Relaxed structures: W4SeTe7

One point defect at a time was put into W4SeTe7: Se-on-Te antisite (site 2 of 7); W vacancy (site 1 of 4); Te-on-W antisite (site 2 of 4). The perfect cell has 24 atoms. Its lattice was held, and the atoms relaxed.

W4SeTe7 (Pm), relaxed in rVV10:
{"group": "Pm", "cell": {"a": 6.173, "b": 3.565, "c": 14.176, "beta": 90.03}, "sites": [["Se", "1b", 0.3323, 0.5, 0.6308], ["Te", "1a", 0.1664, 0, 0.1214], ["Te", "1a", 0.1684, 0, 0.3819], ["Te", "1a", 0.8336, 0, 0.6168], ["Te", "1a", 0.8343, 0, 0.8734], ["Te", "1b", 0.3319, 0.5, 0.8785], ["Te", "1b", 0.666, 0.5, 0.3814], ["Te", "1b", 0.6673, 0.5, 0.1217], ["W", "1a", 0.174, 0, 0.7455], ["W", "1a", 0.8342, 0, 0.2519], ["W", "1b", 0.3331, 0.5, 0.2512], ["W", "1b", 0.6586, 0.5, 0.7454]]}

A neutral Se-on-Te antisite (site 2 of 7) in W4SeTe7 (Pm), 24-atom cell, relaxed in rVV10:
24
Lattice="-6.1732 3.5652 -0.0017 6.1732 3.5652 0.0017 -0.0039 -3.5652 -14.1762" pbc="T T T"
Te 2.05 -1.783 -12.456
Te -1.034 -0.005 -12.467
Te 5.139 0.005 -12.466
Te 2.056 1.783 -12.463
W 1.018 0.004 -10.617
W -2.056 1.783 -10.626
W 4.113 1.783 -10.617
W 1.018 3.561 -10.617
Te -1.041 0.001 -8.77
Te -4.115 1.783 -8.784
Te 2.056 1.783 -8.774
Te -1.041 3.564 -8.77
Te 1.022 -0.008 -5.392
Te 1.022 3.573 -5.392
Se -2.053 1.783 -5.252
Se 4.129 1.783 -5.19
W -1.094 0.035 -3.578
W -4.027 1.783 -3.577
W 2.106 1.783 -3.58
W -1.094 3.53 -3.578
Se -2.047 1.783 -1.911
Te -5.152 3.564 -1.769
Te 1.022 3.567 -1.768
Te -2.047 5.348 -1.7

A neutral W vacancy (site 1 of 4) in W4SeTe7 (Pm), 24-atom cell, relaxed in rVV10:
23
Lattice="-6.1732 3.5652 -0.0017 6.1732 3.5652 0.0017 -0.0039 -3.5652 -14.1762" pbc="T T T"
Te 2.035 -1.78 -12.412
Te -1.037 0 -12.408
Te 5.134 0 -12.402
Te 2.035 1.78 -12.412
W 1.016 0 -10.558
W -2.079 1.786 -10.572
W 4.094 1.779 -10.57
W 1.015 3.565 -10.558
Te -1.056 0 -8.738
Te -4.128 1.785 -8.719
Te 2.045 1.78 -8.717
Te -1.052 3.565 -8.717
Te 0.883 0 -5.462
Se -2.003 1.759 -5.327
Se 4.17 1.806 -5.325
Te 1.065 3.565 -5.319
W 2.277 1.531 -3.711
W -3.897 2.035 -3.713
W -1.34 3.565 -3.727
Te 1.047 3.565 -2.11
Te -2.037 1.817 -1.652
Te -5.121 3.565 -1.723
Te -2.037 5.314 -1.652

A neutral Te-on-W antisite (site 2 of 4) in W4SeTe7 (Pm), 24-atom cell, relaxed in rVV10:
24
Lattice="-6.1732 3.5652 -0.0017 6.1732 3.5652 0.0017 -0.0039 -3.5652 -14.1762" pbc="T T T"
Te -1.046 -0.261 -12.862
Te 5.127 0.261 -12.86
Te 1.929 -1.783 -12.454
Te 1.947 1.783 -12.166
W 0.571 -0.258 -10.576
Te -1.419 1.783 -10.592
W 4.398 1.783 -10.587
W 0.571 3.823 -10.576
Te 1.933 1.783 -9.006
Te -4.225 1.783 -8.744
Te -1.107 -0.273 -8.314
Te -1.107 3.838 -8.314
Te 1.094 0.016 -5.459
Te 1.094 3.549 -5.459
Se -2.002 1.783 -5.247
Se 4.153 1.783 -5.212
W -1.006 -0.002 -3.632
W -4.04 1.783 -3.649
W 2.141 1.783 -3.609
W -1.006 3.567 -3.632
Te -2.029 1.783 -1.796
Te -5.095 3.555 -1.808
Te 1.078 3.576 -1.807
Te -1.999 5.348 -1.754
